Relaxed structures: ZrNbO4

One point defect at a time was put into ZrNbO4: Nb vacancy; Nb-on-Zr antisite. The perfect cell has 24 atoms. Its lattice was held, and the atoms relaxed.

ZrNbO4 (P-4m2), relaxed in LDA (GPAW):
{"group": "P-4m2", "cell": {"a": 3.517, "c": 4.992}, "sites": [["Nb", "1c", 0.5, 0.5, 0.5], ["O", "2g", 0, 0.5, 0.3006], ["O", "2g", 0, 0.5, 0.788], ["Zr", "1a", 0, 0, 0]]}

A neutral Nb vacancy in ZrNbO4 (P-4m2), 24-atom cell, relaxed in LDA (GPAW):
{"group": "I-4m2", "cell": {"a": 7.034, "c": 9.983}, "sites": [["Nb", "2d", 0, 0.5, 0.75], ["Nb", "4e", 0, 0, 0.2484], ["O", "8i", 0, 0.199, 0.3676], ["O", "8i", 0, 0.2378, 0.0981], ["O", "8i", 0, 0.2396, 0.8388], ["O", "8i", 0, 0.3046, 0.6009], ["Zr", "8g", 0.2482, 0.2482, 0]]}

A neutral Nb-on-Zr antisite in ZrNbO4 (P-4m2), 24-atom cell, relaxed in LDA (GPAW):
{"group": "I-4m2", "cell": {"a": 7.034, "c": 9.983}, "sites": [["Nb", "2a", 0, 0, 0], ["Nb", "8h", 0.248, 0.252, 0.25], ["O", "8i", 0, 0.2351, 0.8972], ["O", "8i", 0, 0.242, 0.3924], ["O", "8i", 0, 0.2601, 0.1481], ["O", "8i", 0, 0.2675, 0.6512], ["Zr", "2b", 0, 0, 0.5], ["Zr", "4f", 0, 0.5, 0.501]]}
